Relaxed structures: Ni

The outermost plane of Ni on both faces of a (111) film of Ni was replaced by Fe, Ru or Pd. The film has 7 atoms in its cell. They relaxed, at the in-plane lattice that an earlier step gave it.

A (111) film of Ni, about 14 Å thick, spin-polarized, relaxed in LDA (VASP):
7
Lattice="2.4224 0 0 -1.2112 2.0979 0 0 0 24.8674" pbc="T T F"
Ni 0 1.399 6.525
Ni 1.211 0.699 8.479
Ni 0 0 10.455
Ni 0 1.399 12.434
Ni 1.211 0.699 14.413
Ni 0 0 16.389
Ni 0 1.399 18.342

A (111) film of Ni, about 14 Å thick, with Fe for the outermost Ni, spin-polarized, relaxed in LDA (VASP):
7
Lattice="2.4224 0 0 -1.2112 2.0979 0 0 0 24.8173" pbc="T T F"
Fe 0 1.399 6.454
Ni 1.211 0.699 8.424
Ni 0 0 10.431
Ni 0 1.399 12.409
Ni 1.211 0.699 14.387
Ni 0 0 16.393
Fe 0 1.399 18.363

A (111) film of Ni, about 14 Å thick, with Ru for the outermost Ni, spin-polarized, relaxed in LDA (VASP):
7
Lattice="2.4224 0 0 -1.2112 2.0979 0 0 0 24.8173" pbc="T T F"
Ru 0 1.399 6.35
Ni 1.211 0.699 8.434
Ni 0 0 10.431
Ni 0 1.399 12.409
Ni 1.211 0.699 14.386
Ni 0 0 16.384
Ru 0 1.399 18.467

A (111) film of Ni, about 14 Å thick, with Pd for the outermost Ni, spin-polarized, relaxed in LDA (VASP):
7
Lattice="2.4224 0 0 -1.2112 2.0979 0 0 0 24.8173" pbc="T T F"
Pd 0 1.399 6.266
Ni 1.211 0.699 8.469
Ni 0 0 10.431
Ni 0 1.399 12.409
Ni 1.211 0.699 14.386
Ni 0 0 16.349
Pd 0 1.399 18.552
